ZnSiCl6 (P-3)

ZnSiCl6 was modelled from ZnSnCl6 (R-3; itself made from AlH3 by substitution) by replacing Sn by Si, then rearranging the Zn and Si atoms into a pattern of space group P-3.

How was it computed?
VASP relaxed the cell in r2SCAN, with PBE PAW potentials (Si, Cl, Zn), a 450 eV cutoff, Gaussian smearing of 0.02 eV. That geometry also served for the hybrid HSE06 (VASP). A copy was also relaxed with PBE (VASP).

Computing times, on virtual CPUs of a shared server
Method | k-points | One run
r2SCAN (VASP) | 4×4×1 | not given
r2SCAN (GPAW) | 4×4×1 | 26 min on 8 CPUs
PBE (VASP) | 4×4×1 | not given
revTPSS (VASP) | 4×4×1 | not given
HSE06 (VASP) | 2×2×1 | not given
One run is the wall time to compute the 24-atom cell from scratch, at fixed geometry with those k-points, plus any analysis of its bands, orbitals and charges, which differs between methods.

An atom moved by 3.0 Å as the cell relaxed, so its bonds may not be those that it was built with. A machine-learned potential finds that this structure, once disturbed, distorts and gains at least 253 meV per atom.

Where are the atoms?
The crystal is trigonal, P-3 (No. 147), with a = 6.088 Å, c = 17.188 Å. Its sites are Cl 6g (0.0092, 0.3814, 0.2255), 6g (0.0004, 0.3333, 0.5801), 6g (0.2943, 0.3178, 0.0723); Zn 2d (1/3, 2/3, 0.4999), 1b (0, 0, 1/2); Si 1a (0, 0, 0), 2d (1/3, 2/3, 0.1805). Zn has 6 Cl at 2.45 Å.

What does the calculation predict?
Property | Method and value
Band gap (eV) | r2SCAN gives 2.20, HSE06 gives 2.97, PBE gives 1.75
Formation energy (eV/atom) | r2SCAN gives −1.133, PBE gives −0.959
Volume per atom (Å³) | r2SCAN gives 22.99, PBE gives 25.39
Harmonic-mean electron mass (m_e) | r2SCAN gives 1.404, PBE gives 1.733

In r2SCAN the gap is indirect; the valence edge is mainly Cl p; the conduction edge is mainly Cl p and Si s.

What is known of its stability?
At 0 K, the machine-learned potential PET-MAD-S 1.6 finds it unstable, with imaginary vibration at the zone centre (down to 115i cm⁻¹).